Tetragonal CrHfCN from first principles

CrHfCN was modelled from CrHfN2 (I41/amd) by making a 1 + 1 superlattice of N and C (001) planes.

VASP relaxed the cell in PBEsol, with PBE PAW potentials (C, N, Cr_pv, Hf_pv), a 520 eV cutoff, Gaussian smearing of 0.1 eV. That geometry also served for the hybrid HSE06 (our DFT code). A copy was also relaxed with the machine-learned potential SevenNet-l3i5.

Computing times, on virtual CPUs of a shared AMD EPYC server
Method | k-points | One run
PBEsol (VASP) | 9×9×9 | not given
r2SCAN+rVV10 (our DFT code) | 9×9×9 | 1.7 min on 1 CPU
HSE06 (our DFT code) | 9×9×9 | 72 s on 16 CPUs
HSEsol (our DFT code) | 5×5×5 | 1.7 min on 2 CPUs
SevenNet-l3i5 | n/a | under 1 s on 1 CPU
PBEsol+DMFT (w2dynamics) | 8×8×8 | not given
One run is the wall time to compute the 8-atom cell from scratch, at fixed geometry with those k-points, plus any analysis of its bands, orbitals and charges, which differs between methods. DMFT's k-points and times are for primitive cells, which can have fewer atoms, and one run covers its bands and all the iterations of its loop.

The formation energy's elemental references include diamond-cubic C. The anisotropy is the energy with the spins across an axis, as a mean over such directions, less that with them along it. Here that axis is the crystal's main axis of symmetry. It is the spin-orbit part alone, with no dipolar or shape energy, for a perfectly ordered crystal at 0 K, from the magnetic force theorem on a finer k-mesh than the one listed (in the first method, 16×16×16). In tests on 17 metals, PBEsol gave the measured sign for 16, but came within a factor of two for only 10. HSE06 tends to make a metal's bands too wide and its moments too large, so a GGA is often nearer to measurement. The spins were started parallel, and another order may lie lower.

Formation energy (eV/atom): PBEsol gives −0.784, SevenNet-l3i5 gives −0.687
Spin moment per atom (μB): PBEsol gives 0.54, HSE06 gives 0.68
Volume per atom (Å³): PBEsol gives 10.32, SevenNet-l3i5 gives 10.62
Magnetocrystalline anisotropy (positive for an easy axis), in meV/atom: PBEsol gives −0.028

It has no band gap in PBEsol, and the states at the Fermi level are mainly Cr d. It has none in HSE06 either. Dynamical mean-field theory (PBEsol+DMFT in w2dynamics; U = 5.7 eV and J = 0.7 eV on Cr d; a static U of 6 eV on N p) describes the paramagnet at 600 K. Such results depend on U and J, and some true Mott insulators stay metals. The paramagnet is a bad metal, in which d electrons of Cr scatter too strongly to form quasiparticles, so it has no mass enhancement. It has unscreened d moments of up to 2.6 μB.

At 0 K, PBEsol in our DFT code finds no imaginary vibration at the zone centre.

The crystal is tetragonal (I-4m2). Its primitive cell in extended XYZ format, in Å:
8
Lattice="4.3729 0 0 0 4.3729 0 -2.1864 -2.1864 4.3158" pbc="T T T"
C 2.186 2.186 2.075
C 0 0 2.241
N 2.186 0 0.044
N 2.186 0 4.272
Cr 2.186 0 2.158
Cr 2.186 2.186 0
Hf 0 0 0
Hf 0 2.186 2.158